Relaxed structures: PdAgCuO4

Biaxial strain was applied to PdAgCuO4 in the (001) plane. Positive strain is tensile. Indices refer to the conventional cell of the ordered crystal (Imma). The atoms and the rest of the lattice relaxed, so that the only stress is the imposed one.

PdAgCuO4 (Imma), relaxed in PBEsol (VASP):
{"group": "Imma", "cell": {"a": 5.579, "b": 6.148, "c": 9.521}, "sites": [["Ag", "4e", 0, 0.25, 0.666], ["Cu", "4c", 0.25, 0.25, 0.25], ["O", "8h", 0, 0.0471, 0.2088], ["O", "8i", 0.2302, 0.25, 0.9967], ["Pd", "4a", 0, 0, 0]]}

PdAgCuO4 (Imma), -1% biaxial strain in the (001) plane, relaxed in r2SCAN (VASP):
{"group": "Imma", "cell": {"a": 5.552, "b": 6.115, "c": 9.693}, "sites": [["Ag", "4e", 0, 0.25, 0.6649], ["Cu", "4c", 0.25, 0.25, 0.25], ["O", "8h", 0, 0.0466, 0.2068], ["O", "8i", 0.2332, 0.25, 0.9981], ["Pd", "4a", 0, 0, 0]]}

PdAgCuO4 (Imma), -1% biaxial strain in the (001) plane, relaxed in PBEsol (VASP):
{"group": "Imma", "cell": {"a": 5.523, "b": 6.087, "c": 9.649}, "sites": [["Ag", "4e", 0, 0.25, 0.6653], ["Cu", "4c", 0.25, 0.25, 0.25], ["O", "8h", 0, 0.0447, 0.2063], ["O", "8i", 0.234, 0.25, 0.9979], ["Pd", "4a", 0, 0, 0]]}

PdAgCuO4 (Imma), -0.5% biaxial strain in the (001) plane, relaxed in r2SCAN (VASP):
{"group": "Imma", "cell": {"a": 5.58, "b": 6.146, "c": 9.631}, "sites": [["Ag", "4e", 0, 0.25, 0.6654], ["Cu", "4c", 0.25, 0.25, 0.25], ["O", "8h", 0, 0.0478, 0.208], ["O", "8i", 0.2313, 0.25, 0.9973], ["Pd", "4a", 0, 0, 0]]}

PdAgCuO4 (Imma), -0.5% biaxial strain in the (001) plane, relaxed in PBEsol (VASP):
{"group": "Imma", "cell": {"a": 5.551, "b": 6.117, "c": 9.585}, "sites": [["Ag", "4e", 0, 0.25, 0.6656], ["Cu", "4c", 0.25, 0.25, 0.25], ["O", "8h", 0, 0.0459, 0.2075], ["O", "8i", 0.2321, 0.25, 0.9973], ["Pd", "4a", 0, 0, 0]]}

PdAgCuO4 (Imma), +0.5% biaxial strain in the (001) plane, relaxed in r2SCAN (VASP):
{"group": "Imma", "cell": {"a": 5.636, "b": 6.208, "c": 9.504}, "sites": [["Ag", "4e", 0, 0.25, 0.6663], ["Cu", "4c", 0.25, 0.25, 0.25], ["O", "8h", 0, 0.0503, 0.2105], ["O", "8i", 0.2275, 0.25, 0.9957], ["Pd", "4a", 0, 0, 0]]}

PdAgCuO4 (Imma), +0.5% biaxial strain in the (001) plane, relaxed in PBEsol (VASP):
{"group": "Imma", "cell": {"a": 5.607, "b": 6.179, "c": 9.455}, "sites": [["Ag", "4e", 0, 0.25, 0.6663], ["Cu", "4c", 0.25, 0.25, 0.25], ["O", "8h", 0, 0.0483, 0.2101], ["O", "8i", 0.2282, 0.25, 0.996], ["Pd", "4a", 0, 0, 0]]}

PdAgCuO4 (Imma), +1% biaxial strain in the (001) plane, relaxed in r2SCAN (VASP):
{"group": "Imma", "cell": {"a": 5.664, "b": 6.239, "c": 9.438}, "sites": [["Ag", "4e", 0, 0.25, 0.6668], ["Cu", "4c", 0.25, 0.25, 0.25], ["O", "8h", 0, 0.0514, 0.2118], ["O", "8i", 0.2257, 0.25, 0.9948], ["Pd", "4a", 0, 0, 0]]}

PdAgCuO4 (Imma), +1% biaxial strain in the (001) plane, relaxed in PBEsol (VASP):
{"group": "Imma", "cell": {"a": 5.635, "b": 6.21, "c": 9.388}, "sites": [["Ag", "4e", 0, 0.25, 0.6668], ["Cu", "4c", 0.25, 0.25, 0.25], ["O", "8h", 0, 0.0494, 0.2115], ["O", "8i", 0.2264, 0.25, 0.9952], ["Pd", "4a", 0, 0, 0]]}

PdAgCuO4 (Imma), +1% biaxial strain in the (001) plane, other dimensions held, relaxed in r2SCAN (VASP):
{"group": "Imma", "cell": {"a": 5.664, "b": 6.239, "c": 9.568}, "sites": [["Ag", "4e", 0, 0.25, 0.6668], ["Cu", "4c", 0.25, 0.25, 0.25], ["O", "8h", 0, 0.0513, 0.2098], ["O", "8i", 0.226, 0.25, 0.9941], ["Pd", "4a", 0, 0, 0]]}

PdAgCuO4 (Imma), +1% biaxial strain in the (001) plane, other dimensions held, relaxed in PBEsol (VASP):
{"group": "Imma", "cell": {"a": 5.635, "b": 6.21, "c": 9.521}, "sites": [["Ag", "4e", 0, 0.25, 0.667], ["Cu", "4c", 0.25, 0.25, 0.25], ["O", "8h", 0, 0.0494, 0.2094], ["O", "8i", 0.2267, 0.25, 0.9942], ["Pd", "4a", 0, 0, 0]]}
